Relaxed structures: MgPt2Al

In MgPt2Al, one Mg atom in 8 was replaced by Ag or In. All runs used one cell of 32 atoms, in which the atoms and the lattice relaxed.

MgPt2Al (I4/mmm), relaxed in HSE06:
{"group": "I4/mmm", "cell": {"a": 4.087, "c": 7.055}, "sites": [["Al", "2b", 0, 0, 0.5], ["Mg", "2a", 0, 0, 0], ["Pt", "4d", 0, 0.5, 0.25]]}

Ag substituting for Mg in MgPt2Al (I4/mmm), 1 in 8, relaxed in r2SCAN:
{"group": "I4/mmm", "cell": {"a": 8.173, "c": 14.189}, "sites": [["Ag", "2a", 0, 0, 0], ["Al", "4d", 0, 0.5, 0.25], ["Al", "4e", 0, 0, 0.2516], ["Al", "8h", 0.2462, 0.2462, 0], ["Mg", "2b", 0, 0, 0.5], ["Mg", "4c", 0, 0.5, 0], ["Mg", "8f", 0.25, 0.25, 0.25], ["Pt", "16n", 0, 0.2491, 0.3761], ["Pt", "16n", 0, 0.2526, 0.1291]]}

Ag substituting for Mg in MgPt2Al (I4/mmm), 1 in 8, relaxed in PBEsol:
{"group": "I4/mmm", "cell": {"a": 8.127, "c": 14.233}, "sites": [["Ag", "2a", 0, 0, 0], ["Al", "4d", 0, 0.5, 0.25], ["Al", "4e", 0, 0, 0.2517], ["Al", "8h", 0.2457, 0.2457, 0], ["Mg", "2b", 0, 0, 0.5], ["Mg", "4c", 0, 0.5, 0], ["Mg", "8f", 0.25, 0.25, 0.25], ["Pt", "16n", 0, 0.2493, 0.3762], ["Pt", "16n", 0, 0.2521, 0.1288]]}

Ag substituting for Mg in MgPt2Al (I4/mmm), 1 in 8, relaxed in HSE06:
{"group": "I4/mmm", "cell": {"a": 8.158, "c": 14.209}, "sites": [["Ag", "2a", 0, 0, 0], ["Al", "4d", 0, 0.5, 0.25], ["Al", "4e", 0, 0, 0.2514], ["Al", "8h", 0.2459, 0.2459, 0], ["Mg", "2b", 0, 0, 0.5], ["Mg", "4c", 0, 0.5, 0], ["Mg", "8f", 0.25, 0.25, 0.25], ["Pt", "16n", 0, 0.2492, 0.376], ["Pt", "16n", 0, 0.2528, 0.1293]]}

In substituting for Mg in MgPt2Al (I4/mmm), 1 in 8, relaxed in r2SCAN:
{"group": "I4/mmm", "cell": {"a": 8.21, "c": 14.182}, "sites": [["Al", "4d", 0, 0.5, 0.25], ["Al", "4e", 0, 0, 0.2527], ["Al", "8h", 0.2464, 0.2464, 0.5], ["In", "2a", 0, 0, 0], ["Mg", "2b", 0, 0, 0.5], ["Mg", "4c", 0, 0.5, 0], ["Mg", "8f", 0.25, 0.25, 0.25], ["Pt", "16n", 0, 0.2496, 0.3755], ["Pt", "16n", 0, 0.2524, 0.1275]]}

In substituting for Mg in MgPt2Al (I4/mmm), 1 in 8, relaxed in PBEsol:
{"group": "I4/mmm", "cell": {"a": 8.172, "c": 14.201}, "sites": [["Al", "4d", 0, 0.5, 0.25], ["Al", "4e", 0, 0, 0.2524], ["Al", "8h", 0.2465, 0.2465, 0.5], ["In", "2a", 0, 0, 0], ["Mg", "2b", 0, 0, 0.5], ["Mg", "4c", 0, 0.5, 0], ["Mg", "8f", 0.25, 0.25, 0.25], ["Pt", "16n", 0, 0.2497, 0.3755], ["Pt", "16n", 0, 0.2523, 0.1273]]}

In substituting for Mg in MgPt2Al (I4/mmm), 1 in 8, relaxed in HSE06:
{"group": "I4/mmm", "cell": {"a": 8.184, "c": 14.232}, "sites": [["Al", "4d", 0, 0.5, 0.25], ["Al", "4e", 0, 0, 0.2529], ["Al", "8h", 0.2463, 0.2463, 0.5], ["In", "2a", 0, 0, 0], ["Mg", "2b", 0, 0, 0.5], ["Mg", "4c", 0, 0.5, 0], ["Mg", "8f", 0.25, 0.25, 0.25], ["Pt", "16n", 0, 0.2497, 0.3755], ["Pt", "16n", 0, 0.2522, 0.1276]]}
